Cd2Bi (P63/mmc)

Cd2Bi was derived from In2Bi (P6/mmm) by replacing In by Cd, then relaxing it anew from a structure of space group P63/mmc.

How was it computed?
The geometry is from PBE (GPAW, 550 eV cutoff) under symmetry constraints. Values from the machine-learned potential MACE-MPA-0 follow a separate relaxation.

Computing times, on virtual CPUs of a shared Intel Xeon (Granite Rapids) server
Method | k-points | One run
PBE (GPAW) | 8×8×6 | 1.8 min on 6 CPUs
r2SCAN (our DFT code) | 8×8×6 | not given
MACE-MPA-0 | n/a | 1.2 s on 1 CPU
One run is the wall time to compute the 6-atom cell from scratch, at fixed geometry with those k-points, plus any analysis of its bands, orbitals and charges, which differs between methods.

A machine-learned potential finds that this structure, once disturbed, distorts and gains at least 51 meV per atom. The density of states is a broadened average over interpolated bands, and can be 20% or more from the value at the Fermi level itself.

What does the calculation predict?
Formation energy (eV/atom): PBE gives 0.115, MACE-MPA-0 gives 0.089
Volume per atom (Å³): PBE gives 26.93, MACE-MPA-0 gives 27.09
Density of states at E_F (states/eV per atom): PBE gives 0.50

It has no band gap in PBE, and the states at the Fermi level are mainly Bi p and Cd s.

What is known of its stability?
At 0 K, MACE-MPA-0 finds it unstable against strain. In PBE another structure, of space group Fmmm, lies 31 meV/atom lower.

Where are the atoms?
{"space_group": "P63/mmc (No. 194)", "abc_angstrom": [5.487, 5.487, 6.196], "angles": [90, 90, 120], "sites": [["Cd", "2a", 0, 0, 0], ["Cd", "2d", 0.6667, 0.3333, 0.25], ["Bi", "2c", 0.3333, 0.6667, 0.25]]}